Relaxed structures: CuGaSn3O8

One point defect at a time was put into CuGaSn3O8: O vacancy (site 6 of 6); Cu-on-Sn antisite (site 1 of 2); Sn vacancy (site 2 of 2). The perfect cell has 26 atoms. Its lattice was held, and the atoms relaxed.

CuGaSn3O8 (Cm), relaxed in PBEsol:
{"group": "Cm", "cell": {"a": 9.505, "b": 6.192, "c": 5.425, "beta": 97.36}, "sites": [["Cu", "2a", 0.3396, 0, 0.971], ["Ga", "2a", 0.2033, 0.5, 0.0569], ["O", "2a", 0.1049, 0.5, 0.3408], ["O", "2a", 0.107, 0, 0.3669], ["O", "2a", 0.3783, 0, 0.6168], ["O", "2a", 0.3955, 0.5, 0.6623], ["O", "4b", 0.117, 0.2608, 0.8537], ["O", "4b", 0.3674, 0.2882, 0.1407], ["Sn", "2a", 0.0208, 0, 0.0032], ["Sn", "4b", 0.4909, 0.2432, 0.4967]]}

A neutral O vacancy (site 6 of 6) in CuGaSn3O8 (Cm), 26-atom cell, relaxed in PBEsol:
25
Lattice="0 -6.1918 0 -3.9172 3.0959 -5.4829 5.5849 3.0959 -5.2373" pbc="T T T"
O 2.368 3.109 -8.829
O 2.359 0.001 -8.655
Sn 1.134 4.626 -8.095
Sn 1.145 1.584 -8.046
O -0.037 3.108 -7.5
O 0.082 -0.002 -7.181
O -2.676 1.351 -6.222
O 2.02 -1.671 -6.12
O 2.05 1.605 -6.109
Cu -0.908 3.208 -5.737
Sn -3.54 -2.94 -5.499
Sn 1.055 -0.036 -5.365
Cu 4.162 0.042 -5.36
Ga 2.775 -3.105 -5.015
Ga -1.939 0.183 -4.936
O -0.649 -1.264 -4.684
O -0.489 1.391 -4.625
O 4.273 1.847 -4.555
O 4.216 -1.754 -4.508
O 1.544 -3.138 -3.521
O 1.535 -0.097 -3.393
Sn 0.326 -1.67 -2.675
Sn 0.337 1.502 -2.728
O -0.792 -3.203 -2.013
O -0.738 -0.099 -1.877

A neutral Cu-on-Sn antisite (site 1 of 2) in CuGaSn3O8 (Cm), 26-atom cell, relaxed in PBEsol:
26
Lattice="0 -6.1918 0 -3.9172 3.0959 -5.4829 5.5849 3.0959 -5.2373" pbc="T T T"
Cu 1.679 0 -10.682
O 2.293 0 -8.893
O 2.385 3.096 -8.896
Sn 1.179 1.582 -8.106
Sn 1.179 4.609 -8.106
O 0.048 3.096 -7.432
O 0.125 0 -7.217
O -2.494 -1.558 -6.217
O -2.494 1.558 -6.217
O 2.099 -1.575 -6.14
O 2.099 1.575 -6.14
Cu -1.21 3.096 -5.621
Sn 0.98 0 -5.352
Cu 4.016 0 -5.439
Ga -2.014 0 -5.126
Ga 2.727 -3.096 -5.028
O -0.525 -1.351 -4.587
O -0.525 1.351 -4.587
O 4.145 -1.719 -4.519
O 4.145 1.719 -4.519
O 1.563 -3.096 -3.506
O 1.59 0 -3.406
Sn 0.439 -4.622 -2.614
Sn 0.439 -1.57 -2.614
O -0.732 -3.096 -2
O -0.623 0 -1.759

A neutral Cu-on-Sn antisite (site 1 of 2) in CuGaSn3O8 (Cm), 26-atom cell, relaxed in r2SCAN:
26
Lattice="0 -6.1915 0 -3.9093 3.0958 -5.4583 5.595 3.0958 -5.2291" pbc="T T T"
Cu 1.703 0 -10.647
O 2.305 0 -8.866
O 2.397 3.096 -8.878
Sn 1.198 1.584 -8.081
Sn 1.198 4.608 -8.081
O 0.08 3.096 -7.414
O 0.157 0 -7.201
O -2.483 -1.54 -6.202
O -2.483 1.54 -6.202
O 2.103 -1.573 -6.117
O 2.103 1.573 -6.117
Cu -1.202 3.096 -5.597
Cu 3.992 0 -5.431
Sn 0.981 0 -5.334
Ga -2.005 0 -5.105
Ga 2.74 -3.096 -5.005
O -0.513 -1.339 -4.566
O -0.513 1.339 -4.566
O 4.148 -1.722 -4.497
O 4.148 1.722 -4.497
O 1.561 -3.096 -3.506
O 1.58 0 -3.396
Sn 0.444 -4.618 -2.607
Sn 0.444 -1.573 -2.607
O -0.722 -3.096 -2.01
O -0.606 0 -1.751

A neutral Sn vacancy (site 2 of 2) in CuGaSn3O8 (Cm), 26-atom cell, relaxed in PBEsol:
25
Lattice="0 -6.1918 0 -3.9172 3.0959 -5.4829 5.5849 3.0959 -5.2373" pbc="T T T"
O 2.29 3.041 -8.908
O 2.312 -0.061 -8.82
Sn 1.138 1.528 -8.071
Sn 1.11 4.583 -8.13
O 0.075 3.084 -7.348
O 0.119 -0.047 -7.176
O -2.469 -1.894 -6.194
Cu 3.847 -0.771 -6.172
O 2.138 1.457 -6.189
O 2.158 -1.568 -6.098
O -2.35 1.677 -5.929
Cu -1.164 3.142 -5.506
Ga -2.327 -0.138 -5.261
Sn 0.872 -0.012 -5.233
Ga 2.597 -3.282 -4.956
O -0.735 -1.189 -4.766
O 4.143 1.708 -4.555
O -0.265 1.768 -4.616
O 4.19 -1.863 -4.513
O 1.744 -2.893 -3.426
O 1.613 0.253 -3.439
Sn 0.619 -4.348 -2.726
O -0.93 0.685 -1.857
O -0.161 -3.09 -1.231
Sn -0.053 -0.178 -0.181

A neutral Sn vacancy (site 2 of 2) in CuGaSn3O8 (Cm), 26-atom cell, relaxed in r2SCAN:
25
Lattice="0 -6.1915 0 -3.9093 3.0958 -5.4583 5.595 3.0958 -5.2291" pbc="T T T"
O 2.295 3.042 -8.887
O 2.319 -0.065 -8.784
Sn 1.116 4.579 -8.106
Sn 1.15 1.528 -8.048
O 0.096 3.08 -7.329
O 0.151 -0.049 -7.15
O -2.474 -1.884 -6.155
Cu 3.842 -0.78 -6.192
O 2.143 1.459 -6.169
O 2.163 -1.576 -6.08
O -2.357 1.672 -5.884
Cu -1.164 3.134 -5.481
Ga -2.289 -0.139 -5.21
Sn 0.892 -0.013 -5.215
Ga 2.611 -3.285 -4.946
O -0.709 -1.177 -4.748
O -0.253 1.767 -4.603
O 4.217 -1.854 -4.508
O 4.158 1.727 -4.543
O 1.765 -2.917 -3.417
O 1.615 0.264 -3.427
Sn 0.624 -4.344 -2.715
O -0.923 0.681 -1.851
O -0.201 -3.087 -1.274
Sn -0.054 -0.173 -0.179
